Relaxed structures: NbS2

In NbS2, every Nb atom was replaced by V or Ta. Each began in the structure of NbS2, and the atoms and the lattice relaxed within its symmetry.

VS2 (P63/mmc), relaxed in r2SCAN+D3(BJ) (VASP):
{"group": "P6_3/mmc", "cell": {"a": 3.165, "c": 23.117}, "sites": [["S", "4f", "1/3", "2/3", 0.0627], ["S", "4f", "1/3", "2/3", 0.6869], ["V", "2a", 0, 0, 0], ["V", "2b", 0, 0, 0.25]]}

VS2 (P63/mmc), relaxed in rev-vdW-DF2 (VASP):
{"group": "P6_3/mmc", "cell": {"a": 3.161, "c": 22.833}, "sites": [["S", "4f", "1/3", "2/3", 0.0643], ["S", "4f", "1/3", "2/3", 0.6856], ["V", "2a", 0, 0, 0], ["V", "2b", 0, 0, 0.25]]}

VS2 (P63/mmc), held on the lattice of NbS2, spin-polarized, relaxed in r2SCAN+D3(BJ) (VASP):
{"group": "P6_3/mmc", "cell": {"a": 3.348, "c": 23.557}, "sites": [["S", "4f", "1/3", "2/3", 0.059], ["S", "4f", "1/3", "2/3", 0.6889], ["V", "2a", 0, 0, 0], ["V", "2b", 0, 0, 0.25]]}

VS2 (P63/mmc), held on the lattice of NbS2, spin-polarized, relaxed in rev-vdW-DF2 (VASP):
{"group": "P6_3/mmc", "cell": {"a": 3.336, "c": 23.412}, "sites": [["S", "4f", "1/3", "2/3", 0.0602], ["S", "4f", "1/3", "2/3", 0.6884], ["V", "2a", 0, 0, 0], ["V", "2b", 0, 0, 0.25]]}
